Relaxed structures: TiAu2

In TiAu2, one Au atom in 18 was replaced by Sc, Zr or Rh. All runs used one cell of 27 atoms, in which the atoms and the lattice relaxed.

Sc substituting for Au in TiAu2 (I4/mmm), 1 in 18, spin-polarized, relaxed in r2SCAN:
{"group": "I4mm", "cell": {"a": 10.31, "c": 8.695}, "sites": [["Au", "2a", 0, 0, 0.9868], ["Au", "8c", 0.1657, 0.1657, 0.4943], ["Au", "8c", 0.1673, 0.1673, 0.1678], ["Au", "8d", 0, 0.3263, 0.6724], ["Au", "8d", 0, 0.3368, 0.001], ["Sc", "2a", 0, 0, 0.66], ["Ti", "2a", 0, 0, 0.3204], ["Ti", "8c", 0.1689, 0.1689, 0.839], ["Ti", "8d", 0, 0.3324, 0.3337]]}

Sc substituting for Au in TiAu2 (I4/mmm), 1 in 18, spin-polarized, relaxed in PBEsol:
{"group": "I4mm", "cell": {"a": 10.256, "c": 8.545}, "sites": [["Au", "2a", 0, 0, 0.9892], ["Au", "8c", 0.167, 0.167, 0.1673], ["Au", "8c", 0.1672, 0.1672, 0.4957], ["Au", "8d", 0, 0.3273, 0.6722], ["Au", "8d", 0, 0.3374, 0.0012], ["Sc", "2a", 0, 0, 0.6569], ["Ti", "2a", 0, 0, 0.3212], ["Ti", "8c", 0.1674, 0.1674, 0.8372], ["Ti", "8d", 0, 0.3315, 0.3346]]}

Zr substituting for Au in TiAu2 (I4/mmm), 1 in 18, spin-polarized, relaxed in r2SCAN:
{"group": "I4mm", "cell": {"a": 10.326, "c": 8.689}, "sites": [["Au", "2a", 0, 0, 0.9906], ["Au", "8c", 0.1673, 0.1673, 0.168], ["Au", "8c", 0.1679, 0.1679, 0.4931], ["Au", "8d", 0, 0.3257, 0.6723], ["Au", "8d", 0, 0.3371, 0.0012], ["Ti", "2a", 0, 0, 0.3234], ["Ti", "8c", 0.1679, 0.1679, 0.8385], ["Ti", "8d", 0, 0.3328, 0.3332], ["Zr", "2a", 0, 0, 0.6602]]}

Zr substituting for Au in TiAu2 (I4/mmm), 1 in 18, spin-polarized, relaxed in PBEsol:
{"group": "I4mm", "cell": {"a": 10.255, "c": 8.547}, "sites": [["Au", "2a", 0, 0, 0.9964], ["Au", "8c", 0.1663, 0.1663, 0.1693], ["Au", "8c", 0.1715, 0.1715, 0.4945], ["Au", "8d", 0, 0.3279, 0.672], ["Au", "8d", 0, 0.336, 0.0005], ["Ti", "2a", 0, 0, 0.3283], ["Ti", "8c", 0.1638, 0.1638, 0.834], ["Ti", "8d", 0, 0.3316, 0.3353], ["Zr", "2a", 0, 0, 0.6527]]}

Rh substituting for Au in TiAu2 (I4/mmm), 1 in 18, spin-polarized, relaxed in r2SCAN:
{"group": "I4mm", "cell": {"a": 10.27, "c": 8.558}, "sites": [["Au", "2a", 0, 0, 0.0085], ["Au", "8c", 0.1647, 0.1647, 0.4975], ["Au", "8c", 0.1695, 0.1695, 0.1709], ["Au", "8d", 0, 0.3296, 0.9955], ["Au", "8d", 0, 0.3335, 0.6661], ["Rh", "2a", 0, 0, 0.6878], ["Ti", "2a", 0, 0, 0.3381], ["Ti", "8c", 0.1601, 0.1601, 0.8292], ["Ti", "8d", 0, 0.3336, 0.3323]]}

Rh substituting for Au in TiAu2 (I4/mmm), 1 in 18, spin-polarized, relaxed in PBEsol:
{"group": "I4mm", "cell": {"a": 10.213, "c": 8.448}, "sites": [["Au", "2a", 0, 0, 0.0079], ["Au", "8c", 0.1643, 0.1643, 0.4985], ["Au", "8c", 0.1687, 0.1687, 0.1699], ["Au", "8d", 0, 0.3314, 0.9958], ["Au", "8d", 0, 0.3352, 0.6662], ["Rh", "2a", 0, 0, 0.6853], ["Ti", "2a", 0, 0, 0.339], ["Ti", "8c", 0.1599, 0.1599, 0.8293], ["Ti", "8d", 0, 0.3324, 0.3323]]}
